Relaxed structures: Sr3Sc4O9

In Sr3Sc4O9, one Sc atom in 8 (site 2 of 4) was replaced by Ca, Sn or Hg. All runs used one cell of 32 atoms, in which the atoms and the lattice relaxed.

Sr3Sc4O9 (R3), relaxed in r2SCAN+D3(BJ):
{"group": "R3", "cell": {"a": 5.651, "c": 23.514}, "sites": [["O", "9b", 0.0013, 0.4399, 0.4148], ["O", "9b", 0.0081, 0.5603, 0.8568], ["O", "9b", 0.1058, 0.7603, 0.3038], ["Sc", "3a", 0, 0, 0.1326], ["Sc", "3a", 0, 0, 0.258], ["Sc", "3a", 0, 0, 0.5722], ["Sc", "3a", 0, 0, 0.6968], ["Sr", "3a", 0, 0, 0.4217], ["Sr", "3a", 0, 0, 0.8313], ["Sr", "3a", 0, 0, 0.9994]]}

Ca substituting for Sc (site 2 of 4) in Sr3Sc4O9 (R3), 1 in 8, spin-polarized, relaxed in r2SCAN:
32
Lattice="2.8572 -4.9489 0 5.7144 0 0 0 3.2992 15.8855" pbc="T T T"
Sc 5.714 -3.299 0.689
Sr 2.857 -1.65 1.514
O 4.466 -4.464 1.897
O 7.347 -3.798 1.897
O 5.33 -1.636 1.897
Sc 5.714 0 3.141
Sr 5.714 -3.299 3.787
O 3.424 -3.52 4.603
O 6.669 -1.206 4.603
O 4.193 -0.224 4.603
Ca 2.857 -1.65 5.733
Sc 5.714 0 6.196
O 3.193 -3.316 7.421
O 6.961 -1.107 7.421
O 4.132 -0.526 7.421
Sr 2.857 1.65 7.951
Sc 2.857 -1.65 8.699
Sr 5.714 0 9.604
O 7.31 -2.775 9.924
O 4.463 -2.18 9.924
O 2.514 0.006 9.924
Sc 2.857 1.65 11.11
Sr 2.857 -1.65 11.828
O 6.108 -1.723 12.568
O 4.026 0.521 12.568
O 1.295 1.202 12.568
Sc 5.714 0 13.598
Sc 2.857 1.65 14.048
O 6.014 -1.617 15.245
O 4.164 0.55 15.245
O 1.251 1.068 15.245
Sr 2.857 -1.65 15.829

Ca substituting for Sc (site 2 of 4) in Sr3Sc4O9 (R3), 1 in 8, spin-polarized, relaxed in PBEsol:
32
Lattice="2.8403 -4.9196 0 5.6807 0 0 0 3.2798 15.7908" pbc="T T T"
Sc 5.681 -3.28 0.692
Sr 2.84 -1.64 1.513
O 4.438 -4.442 1.884
O 7.309 -3.775 1.884
O 5.295 -1.622 1.884
Sc 5.681 0 3.149
Sr 5.681 -3.28 3.778
O 3.432 -3.498 4.589
O 6.616 -1.223 4.589
O 4.154 -0.199 4.589
Ca 2.84 -1.64 5.66
Sc 5.681 0 6.108
O 3.161 -3.301 7.385
O 6.922 -1.087 7.385
O 4.118 -0.532 7.385
Sr 2.84 1.64 7.895
Sc 2.84 -1.64 8.64
Sr 5.681 0 9.521
O 7.269 -2.767 9.862
O 4.442 -2.161 9.862
O 2.491 0.008 9.862
Sc 2.84 1.64 11.049
Sr 2.84 -1.64 11.755
O 6.088 -1.714 12.494
O 3.993 0.504 12.494
O 1.281 1.21 12.494
Sc 5.681 0 13.523
Sc 2.84 1.64 13.967
O 5.981 -1.608 15.154
O 4.138 0.543 15.154
O 1.242 1.064 15.154
Sr 2.84 -1.64 15.746

Ca substituting for Sc (site 2 of 4) in Sr3Sc4O9 (R3), 1 in 8, spin-polarized, relaxed in r2SCAN+D3(BJ):
32
Lattice="2.8472 -4.9314 0 5.6943 0 0 0 3.2876 15.8249" pbc="T T T"
Sc 5.694 -3.288 0.689
Sr 2.847 -1.644 1.521
O 4.451 -4.449 1.89
O 7.322 -3.784 1.89
O 5.311 -1.63 1.89
Sc 5.694 0 3.128
Sr 5.694 -3.288 3.78
O 3.41 -3.502 4.583
O 6.651 -1.203 4.583
O 4.175 -0.227 4.583
Ca 2.847 -1.644 5.711
Sc 5.694 0 6.167
O 3.184 -3.305 7.392
O 6.934 -1.105 7.392
O 4.118 -0.521 7.392
Sr 2.847 1.644 7.915
Sc 2.847 -1.644 8.667
Sr 5.694 0 9.579
O 7.285 -2.767 9.886
O 4.447 -2.17 9.886
O 2.503 0.005 9.886
Sc 2.847 1.644 11.068
Sr 2.847 -1.644 11.789
O 6.088 -1.715 12.516
O 4.013 0.516 12.516
O 1.288 1.198 12.516
Sc 5.694 0 13.55
Sc 2.847 1.644 13.993
O 5.996 -1.612 15.186
O 4.148 0.545 15.186
O 1.245 1.067 15.186
Sr 2.847 -1.644 15.761

Sn substituting for Sc (site 2 of 4) in Sr3Sc4O9 (R3), 1 in 8, spin-polarized, relaxed in r2SCAN:
32
Lattice="2.8531 -4.9417 0 5.7061 0 0 0 3.2944 15.838" pbc="T T T"
Sc 5.706 -3.294 0.702
Sr 2.853 -1.647 1.555
O 4.449 -4.44 1.909
O 7.327 -3.81 1.909
O 5.342 -1.633 1.909
Sc 5.706 0 3.115
Sr 5.706 -3.294 3.828
O 3.322 -3.416 4.572
O 6.793 -1.169 4.572
O 4.15 -0.357 4.572
Sn 2.853 -1.647 5.589
Sc 5.706 0 6.19
O 3.217 -3.327 7.395
O 6.922 -1.123 7.395
O 4.126 -0.492 7.395
Sr 2.853 1.647 7.922
Sc 2.853 -1.647 8.65
Sr 5.706 0 9.624
O 7.303 -2.769 9.888
O 4.453 -2.174 9.888
O 2.51 0.002 9.888
Sc 2.853 1.647 11.072
Sr 2.853 -1.647 11.79
O 6.1 -1.718 12.53
O 4.022 0.518 12.53
O 1.291 1.2 12.53
Sc 5.706 0 13.569
Sc 2.853 1.647 14.011
O 5.998 -1.615 15.208
O 4.161 0.555 15.208
O 1.253 1.06 15.208
Sr 2.853 -1.647 15.775

Sn substituting for Sc (site 2 of 4) in Sr3Sc4O9 (R3), 1 in 8, spin-polarized, relaxed in PBEsol (doubtful):
32
Lattice="2.8381 -4.9158 0 5.6763 0 0 0 3.2772 15.7535" pbc="T T T"
Sc 5.676 -3.277 0.696
Sr 2.838 -1.639 1.53
O 4.431 -4.429 1.896
O 7.296 -3.779 1.896
O 5.301 -1.623 1.896
Sc 5.676 0 3.095
Sr 5.676 -3.277 3.807
O 3.333 -3.416 4.567
O 6.728 -1.178 4.567
O 4.13 -0.321 4.567
Sn 2.838 -1.639 5.587
Sc 5.676 0 6.137
O 3.198 -3.306 7.351
O 6.89 -1.116 7.351
O 4.103 -0.493 7.351
Sr 2.838 1.639 7.875
Sc 2.838 -1.639 8.605
Sr 5.676 0 9.565
O 7.268 -2.762 9.835
O 4.434 -2.157 9.835
O 2.489 0.002 9.835
Sc 2.838 1.639 11.015
Sr 2.838 -1.639 11.723
O 6.077 -1.71 12.463
O 3.995 0.508 12.463
O 1.28 1.202 12.463
Sc 5.676 0 13.492
Sc 2.838 1.639 13.937
O 5.984 -1.608 15.128
O 4.13 0.537 15.128
O 1.239 1.07 15.128
Sr 2.838 -1.639 15.69

Sn substituting for Sc (site 2 of 4) in Sr3Sc4O9 (R3), 1 in 8, spin-polarized, relaxed in r2SCAN+D3(BJ):
32
Lattice="2.8433 -4.9248 0 5.6866 0 0 0 3.2832 15.7736" pbc="T T T"
Sc 5.687 -3.283 0.7
Sr 2.843 -1.642 1.56
O 4.436 -4.426 1.901
O 7.302 -3.795 1.901
O 5.322 -1.628 1.901
Sc 5.687 0 3.101
Sr 5.687 -3.283 3.819
O 3.309 -3.401 4.549
O 6.774 -1.165 4.549
O 4.134 -0.359 4.549
Sn 2.843 -1.642 5.569
Sc 5.687 0 6.164
O 3.21 -3.317 7.365
O 6.895 -1.121 7.365
O 4.111 -0.486 7.365
Sr 2.843 1.642 7.885
Sc 2.843 -1.642 8.616
Sr 5.687 0 9.605
O 7.279 -2.759 9.848
O 4.437 -2.166 9.848
O 2.501 0.001 9.848
Sc 2.843 1.642 11.026
Sr 2.843 -1.642 11.748
O 6.076 -1.71 12.472
O 4.012 0.518 12.472
O 1.286 1.192 12.472
Sc 5.687 0 13.514
Sc 2.843 1.642 13.953
O 5.986 -1.61 15.144
O 4.143 0.546 15.144
O 1.245 1.064 15.144
Sr 2.843 -1.642 15.705

Hg substituting for Sc (site 2 of 4) in Sr3Sc4O9 (R3), 1 in 8, spin-polarized, relaxed in r2SCAN:
32
Lattice="2.8558 -4.9464 0 5.7116 0 0 0 3.2976 15.8418" pbc="T T T"
Sc 5.712 -3.298 0.697
Sr 2.856 -1.649 1.55
O 4.459 -4.458 1.892
O 7.343 -3.803 1.892
O 5.333 -1.632 1.892
Sc 5.712 0 3.097
Sr 5.712 -3.298 3.838
O 3.413 -3.516 4.597
O 6.672 -1.197 4.597
O 4.194 -0.233 4.597
Hg 2.856 -1.649 5.68
Sc 5.712 0 6.132
O 3.194 -3.338 7.42
O 6.935 -1.097 7.42
O 4.15 -0.511 7.42
Sr 5.712 -3.298 7.895
Sc 2.856 -1.649 8.657
Sr 5.712 0 9.657
O 7.306 -2.769 9.89
O 4.456 -2.181 9.89
O 2.516 0.003 9.89
Sc 2.856 1.649 11.07
Sr 2.856 -1.649 11.793
O 6.099 -1.717 12.521
O 4.031 0.523 12.521
O 1.294 1.194 12.521
Sc 5.712 0 13.566
Sc 2.856 1.649 14.009
O 6.011 -1.615 15.199
O 4.163 0.548 15.199
O 1.249 1.067 15.199
Sr 2.856 -1.649 15.769

Hg substituting for Sc (site 2 of 4) in Sr3Sc4O9 (R3), 1 in 8, spin-polarized, relaxed in PBEsol:
32
Lattice="2.839 -4.9173 0 5.678 0 0 0 3.2782 15.7667" pbc="T T T"
Sc 5.678 -3.278 0.692
Sr 2.839 -1.639 1.516
O 4.437 -4.441 1.884
O 7.306 -3.771 1.884
O 5.291 -1.622 1.884
Sc 5.678 0 3.085
Sr 5.678 -3.278 3.816
O 3.407 -3.502 4.58
O 6.62 -1.2 4.58
O 4.168 -0.216 4.58
Hg 2.839 -1.639 5.65
Sc 5.678 0 6.104
O 3.196 -3.323 7.391
O 6.88 -1.106 7.391
O 4.119 -0.488 7.391
Sr 5.678 -3.278 7.862
Sc 2.839 -1.639 8.609
Sr 5.678 0 9.586
O 7.269 -2.762 9.843
O 4.435 -2.158 9.843
O 2.491 0.003 9.843
Sc 2.839 1.639 11.018
Sr 2.839 -1.639 11.731
O 6.076 -1.709 12.466
O 3.999 0.51 12.466
O 1.281 1.199 12.466
Sc 5.678 0 13.502
Sc 2.839 1.639 13.938
O 5.987 -1.607 15.131
O 4.132 0.536 15.131
O 1.237 1.071 15.131
Sr 2.839 -1.639 15.698

Hg substituting for Sc (site 2 of 4) in Sr3Sc4O9 (R3), 1 in 8, spin-polarized, relaxed in r2SCAN+D3(BJ):
32
Lattice="2.8455 -4.9286 0 5.691 0 0 0 3.2857 15.7796" pbc="T T T"
Sc 5.691 -3.286 0.696
Sr 2.846 -1.643 1.559
O 4.443 -4.442 1.884
O 7.316 -3.788 1.884
O 5.313 -1.627 1.884
Sc 5.691 0 3.084
Sr 5.691 -3.286 3.829
O 3.397 -3.497 4.573
O 6.655 -1.193 4.573
O 4.176 -0.238 4.573
Hg 2.846 -1.643 5.665
Sc 5.691 0 6.103
O 3.184 -3.328 7.389
O 6.908 -1.094 7.389
O 4.135 -0.507 7.389
Sr 5.691 -3.286 7.858
Sc 2.846 -1.643 8.625
Sr 5.691 0 9.637
O 7.281 -2.759 9.851
O 4.44 -2.172 9.851
O 2.506 0.003 9.851
Sc 2.846 1.643 11.025
Sr 2.846 -1.643 11.754
O 6.077 -1.709 12.466
O 4.019 0.52 12.466
O 1.287 1.188 12.466
Sc 5.691 0 13.517
Sc 2.846 1.643 13.953
O 5.994 -1.609 15.138
O 4.146 0.543 15.138
O 1.242 1.067 15.138
Sr 2.846 -1.643 15.701
